Relaxed structures: CoAl

A uniaxial stress strained CoAl along [001]. Positive strain is tensile. The atoms and the rest of the lattice relaxed, so that the only stress is the imposed one.

CoAl (Pm-3m), relaxed in optB88-vdW (CP2K):
{"group": "Pm-3m", "cell": {"a": 2.837}, "sites": [["Al", "1a", 0, 0, 0], ["Co", "1b", 0.5, 0.5, 0.5]]}

CoAl (Pm-3m), -2% uniaxial strain along [001], relaxed in PBEsol (our DFT code):
{"group": "P4/mmm", "cell": {"a": 2.839, "c": 2.766}, "sites": [["Al", "1a", 0, 0, 0], ["Co", "1d", 0.5, 0.5, 0.5]]}

CoAl (Pm-3m), -2% uniaxial strain along [001], relaxed in optB86b-vdW (VASP):
{"group": "P4/mmm", "cell": {"a": 2.852, "c": 2.779}, "sites": [["Al", "1a", 0, 0, 0], ["Co", "1d", 0.5, 0.5, 0.5]]}

CoAl (Pm-3m), -2% uniaxial strain along [001], relaxed in r2SCAN (our DFT code):
{"group": "P4/mmm", "cell": {"a": 2.838, "c": 2.767}, "sites": [["Al", "1a", 0, 0, 0], ["Co", "1d", 0.5, 0.5, 0.5]]}

CoAl (Pm-3m), -2% uniaxial strain along [001], relaxed in optB88-vdW (CP2K):
{"group": "P4/mmm", "cell": {"a": 2.853, "c": 2.78}, "sites": [["Al", "1a", 0, 0, 0], ["Co", "1d", 0.5, 0.5, 0.5]]}

CoAl (Pm-3m), -1% uniaxial strain along [001], relaxed in PBEsol (our DFT code):
{"group": "P4/mmm", "cell": {"a": 2.831, "c": 2.794}, "sites": [["Al", "1a", 0, 0, 0], ["Co", "1d", 0.5, 0.5, 0.5]]}

CoAl (Pm-3m), -1% uniaxial strain along [001], relaxed in optB86b-vdW (VASP):
{"group": "P4/mmm", "cell": {"a": 2.843, "c": 2.807}, "sites": [["Al", "1a", 0, 0, 0], ["Co", "1d", 0.5, 0.5, 0.5]]}

CoAl (Pm-3m), -1% uniaxial strain along [001], relaxed in r2SCAN (our DFT code):
{"group": "P4/mmm", "cell": {"a": 2.83, "c": 2.795}, "sites": [["Al", "1a", 0, 0, 0], ["Co", "1d", 0.5, 0.5, 0.5]]}

CoAl (Pm-3m), -1% uniaxial strain along [001], relaxed in optB88-vdW (CP2K):
{"group": "P4/mmm", "cell": {"a": 2.845, "c": 2.808}, "sites": [["Al", "1a", 0, 0, 0], ["Co", "1d", 0.5, 0.5, 0.5]]}

CoAl (Pm-3m), +1% uniaxial strain along [001], relaxed in PBEsol (our DFT code):
{"group": "P4/mmm", "cell": {"a": 2.814, "c": 2.851}, "sites": [["Al", "1a", 0, 0, 0], ["Co", "1d", 0.5, 0.5, 0.5]]}

CoAl (Pm-3m), +1% uniaxial strain along [001], relaxed in optB86b-vdW (VASP):
{"group": "P4/mmm", "cell": {"a": 2.827, "c": 2.864}, "sites": [["Al", "1a", 0, 0, 0], ["Co", "1d", 0.5, 0.5, 0.5]]}

CoAl (Pm-3m), +1% uniaxial strain along [001], relaxed in r2SCAN (our DFT code):
{"group": "P4/mmm", "cell": {"a": 2.815, "c": 2.851}, "sites": [["Al", "1a", 0, 0, 0], ["Co", "1d", 0.5, 0.5, 0.5]]}

CoAl (Pm-3m), +1% uniaxial strain along [001], relaxed in optB88-vdW (CP2K):
{"group": "P4/mmm", "cell": {"a": 2.828, "c": 2.865}, "sites": [["Al", "1a", 0, 0, 0], ["Co", "1d", 0.5, 0.5, 0.5]]}

CoAl (Pm-3m), +2% uniaxial strain along [001], relaxed in PBEsol (our DFT code):
{"group": "P4/mmm", "cell": {"a": 2.805, "c": 2.879}, "sites": [["Al", "1a", 0, 0, 0], ["Co", "1d", 0.5, 0.5, 0.5]]}

CoAl (Pm-3m), +2% uniaxial strain along [001], relaxed in optB86b-vdW (VASP):
{"group": "P4/mmm", "cell": {"a": 2.818, "c": 2.892}, "sites": [["Al", "1a", 0, 0, 0], ["Co", "1d", 0.5, 0.5, 0.5]]}

CoAl (Pm-3m), +2% uniaxial strain along [001], relaxed in r2SCAN (our DFT code):
{"group": "P4/mmm", "cell": {"a": 2.807, "c": 2.879}, "sites": [["Al", "1a", 0, 0, 0], ["Co", "1d", 0.5, 0.5, 0.5]]}

CoAl (Pm-3m), +2% uniaxial strain along [001], relaxed in optB88-vdW (CP2K):
{"group": "P4/mmm", "cell": {"a": 2.819, "c": 2.894}, "sites": [["Al", "1a", 0, 0, 0], ["Co", "1d", 0.5, 0.5, 0.5]]}

CoAl (Pm-3m), +2% uniaxial strain along [001], other dimensions held, relaxed in PBEsol (our DFT code):
{"group": "P4/mmm", "cell": {"a": 2.823, "c": 2.879}, "sites": [["Al", "1a", 0, 0, 0], ["Co", "1d", 0.5, 0.5, 0.5]]}

CoAl (Pm-3m), +2% uniaxial strain along [001], other dimensions held, relaxed in optB86b-vdW (VASP):
{"group": "P4/mmm", "cell": {"a": 2.835, "c": 2.892}, "sites": [["Al", "1a", 0, 0, 0], ["Co", "1d", 0.5, 0.5, 0.5]]}

CoAl (Pm-3m), +2% uniaxial strain along [001], other dimensions held, relaxed in r2SCAN (our DFT code):
{"group": "P4/mmm", "cell": {"a": 2.823, "c": 2.879}, "sites": [["Al", "1a", 0, 0, 0], ["Co", "1d", 0.5, 0.5, 0.5]]}

CoAl (Pm-3m), +2% uniaxial strain along [001], other dimensions held, relaxed in optB88-vdW (CP2K):
{"group": "P4/mmm", "cell": {"a": 2.837, "c": 2.894}, "sites": [["Al", "1a", 0, 0, 0], ["Co", "1d", 0.5, 0.5, 0.5]]}
